Relaxed structures: Hf4CN3

In Hf4CN3, one Hf atom in 16 (next to 2 C and 4 N) was replaced by Ti, Mo or Ta. All runs used one cell of 32 atoms, in which the atoms and the lattice relaxed.

Ti substituting for Hf (next to 2 C and 4 N) in Hf4CN3 (Cmmm), 1 in 16, relaxed in r2SCAN (VASP):
{"group": "Imm2", "cell": {"a": 9.07, "b": 12.8, "c": 6.407}, "sites": [["C", "4d", 0, 0.1236, 0.998], ["C", "4d", 0, 0.3748, 0.9996], ["Hf", "2a", 0, 0, 0.2483], ["Hf", "2b", 0, 0.5, 0.2465], ["Hf", "2b", 0, 0.5, 0.7541], ["Hf", "4d", 0, 0.2484, 0.7522], ["Hf", "4d", 0, 0.2496, 0.2445], ["Hf", "8e", 0.2459, 0.1238, 0.9981], ["Hf", "8e", 0.2489, 0.3759, 0.0014], ["N", "4c", 0.2491, 0, 0.7499], ["N", "4c", 0.2493, 0, 0.2501], ["N", "4d", 0, 0.1244, 0.5019], ["N", "4d", 0, 0.3744, 0.4992], ["N", "8e", 0.2496, 0.2501, 0.7498], ["Ti", "2a", 0, 0, 0.763]]}

Ti substituting for Hf (next to 2 C and 4 N) in Hf4CN3 (Cmmm), 1 in 16, relaxed in PBEsol (VASP):
{"group": "Imm2", "cell": {"a": 9.026, "b": 12.736, "c": 6.369}, "sites": [["C", "4d", 0, 0.1253, 0.0002], ["C", "4d", 0, 0.377, 0.003], ["Hf", "2a", 0, 0, 0.2472], ["Hf", "2a", 0, 0, 0.7524], ["Hf", "2b", 0, 0.5, 0.7506], ["Hf", "4d", 0, 0.2507, 0.7542], ["Hf", "4d", 0, 0.2515, 0.2488], ["Hf", "8e", 0.247, 0.3761, 0.0017], ["Hf", "8e", 0.2495, 0.1242, 0.9986], ["N", "4c", 0.2482, 0.5, 0.25], ["N", "4c", 0.2494, 0.5, 0.7499], ["N", "4d", 0, 0.1256, 0.5008], ["N", "4d", 0, 0.3763, 0.4973], ["N", "8e", 0.2497, 0.2499, 0.2502], ["Ti", "2b", 0, 0.5, 0.2395]]}

Mo substituting for Hf (next to 2 C and 4 N) in Hf4CN3 (Cmmm), 1 in 16, relaxed in r2SCAN (VASP):
{"group": "Imm2", "cell": {"a": 9.061, "b": 12.815, "c": 6.417}, "sites": [["C", "4d", 0, 0.127, 0.005], ["C", "4d", 0, 0.3751, 0.999], ["Hf", "2a", 0, 0, 0.2471], ["Hf", "2b", 0, 0.5, 0.2457], ["Hf", "2b", 0, 0.5, 0.7543], ["Hf", "4d", 0, 0.2472, 0.7517], ["Hf", "4d", 0, 0.2501, 0.242], ["Hf", "8e", 0.2456, 0.123, 0.9975], ["Hf", "8e", 0.2491, 0.3759, 0.0006], ["Mo", "2a", 0, 0, 0.7746], ["N", "4c", 0.2469, 0.5, 0.2498], ["N", "4c", 0.248, 0, 0.2491], ["N", "4d", 0, 0.1258, 0.4993], ["N", "4d", 0, 0.3735, 0.4985], ["N", "8e", 0.249, 0.2502, 0.7494]]}

Mo substituting for Hf (next to 2 C and 4 N) in Hf4CN3 (Cmmm), 1 in 16, relaxed in PBEsol (VASP):
{"group": "Imm2", "cell": {"a": 9.013, "b": 12.744, "c": 6.381}, "sites": [["C", "4d", 0, 0.1251, 0.0008], ["C", "4d", 0, 0.3746, 0.9973], ["Hf", "2a", 0, 0, 0.2469], ["Hf", "2a", 0, 0, 0.7531], ["Hf", "2b", 0, 0.5, 0.751], ["Hf", "4d", 0, 0.2505, 0.7572], ["Hf", "4d", 0, 0.2525, 0.2491], ["Hf", "8e", 0.2469, 0.3767, 0.0022], ["Hf", "8e", 0.2497, 0.1241, 0.9992], ["Mo", "2b", 0, 0.5, 0.229], ["N", "4c", 0.2484, 0.5, 0.7505], ["N", "4c", 0.2487, 0, 0.7502], ["N", "4d", 0, 0.1266, 0.5013], ["N", "4d", 0, 0.3749, 0.4999], ["N", "8e", 0.2493, 0.2498, 0.2505]]}

Ta substituting for Hf (next to 2 C and 4 N) in Hf4CN3 (Cmmm), 1 in 16, relaxed in r2SCAN (VASP):
{"group": "Imm2", "cell": {"a": 9.074, "b": 12.815, "c": 6.42}, "sites": [["C", "4d", 0, 0.1248, 0], ["C", "4d", 0, 0.3749, 0.9996], ["Hf", "2a", 0, 0, 0.2474], ["Hf", "2b", 0, 0.5, 0.246], ["Hf", "2b", 0, 0.5, 0.7544], ["Hf", "4d", 0, 0.2488, 0.2429], ["Hf", "4d", 0, 0.2489, 0.7524], ["Hf", "8e", 0.2464, 0.1239, 0.9985], ["Hf", "8e", 0.2478, 0.3752, 0.0004], ["N", "4c", 0.2494, 0, 0.2504], ["N", "4c", 0.2499, 0.5, 0.249], ["N", "4d", 0, 0.1242, 0.5016], ["N", "4d", 0, 0.3741, 0.4995], ["N", "8e", 0.2494, 0.25, 0.7497], ["Ta", "2a", 0, 0, 0.7667]]}

Ta substituting for Hf (next to 2 C and 4 N) in Hf4CN3 (Cmmm), 1 in 16, relaxed in PBEsol (VASP):
{"group": "Imm2", "cell": {"a": 9.029, "b": 12.756, "c": 6.382}, "sites": [["C", "4d", 0, 0.1241, 0.999], ["C", "4d", 0, 0.3748, 0.9998], ["Hf", "2a", 0, 0, 0.2486], ["Hf", "2b", 0, 0.5, 0.2471], ["Hf", "2b", 0, 0.5, 0.7532], ["Hf", "4d", 0, 0.2488, 0.2446], ["Hf", "4d", 0, 0.2491, 0.7516], ["Hf", "8e", 0.2476, 0.1242, 0.9988], ["Hf", "8e", 0.2486, 0.3753, 0.0005], ["N", "4c", 0.2492, 0, 0.7495], ["N", "4c", 0.2495, 0, 0.2501], ["N", "4d", 0, 0.1239, 0.502], ["N", "4d", 0, 0.3741, 0.4996], ["N", "8e", 0.2496, 0.2501, 0.7498], ["Ta", "2a", 0, 0, 0.7626]]}
